Ba5TbV4O15 (P1)

The starting structure is that of Sr5ZrTi4O15 (R-3m), with Zr replaced by Tb, Ti replaced by V, and Sr replaced by Ba.

VASP relaxed the atoms and the lattice in PBE+U, with PBE PAW potentials (O, V_pv, Ba_sv_GW, Tb_3), a 520 eV cutoff, Gaussian smearing of 0.05 eV, U = 3.25 eV on V d and 5×5×5 k-points along the computed cell's own vectors. The spins are collinear and spin–orbit coupling is left out, so no moment has an orbital part. An atom's moment is the part within a sphere round it, so the atoms' moments needn't add up to the cell's. In a test, such moments on V to Ni lay typically 0.2 to 0.4 μB from measured ordered moments. In a test, a search of spin orders like the one below ended with antiparallel spins for three in four known antiferromagnets, and with parallel ones for seven in eight ferromagnets.

Computing times, on virtual CPUs of a shared server
Method | k-points | Work | Runs | Total CPU time
PBE+U (VASP) | 5×5×5 | 1 cell of 25 atoms, relaxed | 25 | 68 h
A total includes any relaxation, mostly from another method's geometry, and further runs for band edges, spin states, other properties or references, whose cells and meshes can differ.

The 4f electrons of Tb are frozen in the core, as in Tb³⁺, so no computed moment includes theirs. By Hund's rules the free ion has 9 μB, from spin and orbit together, and a crystal's field can lower that. The PBE+U formation energy is against the pure elements, each relaxed by the same method but with no U on V. It includes the fitted corrections of Wang et al. (2021) that the Materials Project uses: −0.687 eV for each O and −1.700 eV for each V. In a test on known compounds, such values lay typically 0.05 eV per atom from measured enthalpies, and over 0.18 in one case of ten. It doesn't show whether the crystal is stable against other compounds.

The crystal is triclinic (P1). Its 25-atom cell in POSCAR format:
Ba5TbV4O15
1.0
2.8759 4.999 0.0094
-2.9239 5.0268 -0.0218
0.0799 -3.3566 11.8958
O V Ba Tb
15 4 5 1
Direct
0.378 0.3532 0.6894
0.5818 0.601 0.3015
0.0063 0.0034 0.505
0.7949 0.7851 0.8849
0.2109 0.2323 0.1175
0.881 0.3965 0.6973
0.0688 0.6201 0.3123
0.508 0.9889 0.4947
0.3317 0.7705 0.8843
0.6832 0.2158 0.1067
0.4125 0.8542 0.6996
0.6011 0.1001 0.3061
0.9953 0.4933 0.5007
0.7849 0.3177 0.8813
0.2123 0.6904 0.1088
0.4099 0.4081 0.2029
0.7918 0.8109 0.4001
0.1858 0.2083 0.5905
0.6205 0.6115 0.7994
0.9015 0.8991 0.6904
0.0983 0.1082 0.3052
0.4957 0.5003 0.4981
0.3082 0.3047 0.8919
0.7082 0.7139 0.1148
0.0125 0.0096 0.0026

Spin moments in μB, without the 4f electrons of Tb, in the same order of atoms:
PBE+U: −0.06 −0.04 −0.03 0.00 −0.03 0.00 −0.05 −0.03 0.00 0.00 0.00 0.02 0.02 0.00 0.00 0.99 1.03 1.01 0.02 0.00 0.00 0.00 0.00 0.00 0.00

Property | Method and value
Net spin moment of the 25-atom cell, without the 4f electrons of Tb | PBE+U gives 3.00 μB
Formation energy | PBE+U gives −3.009 eV/atom
Volume | PBE+U gives 13.83 Å³ per atom

In PBE+U the state given has parallel spins, and a gap at the computed k-points. Its spins started with sizes of 3 μB on V. The crystal was first relaxed from a start with parallel spins, and one other pattern of signs was then tried at that geometry. The first state was taken further. The other had antiparallel spins that cancel, and lay 28 meV per atom of V above it. An order that wasn't tried may lie lower. While the symmetry was kept, the lowest of these states had partly filled d levels and no gap. So it was relaxed again with no symmetry, which lets the d orbitals fill otherwise. That lowered it by 27 meV per atom, and gave the structure and values here. The orders weren't compared again. Any distortions of under 0.02 Å were then averaged out. The crystal started in the space group R-3m and ended in P1. That change may belong to this one state at 0 K, and need not be seen in a sample.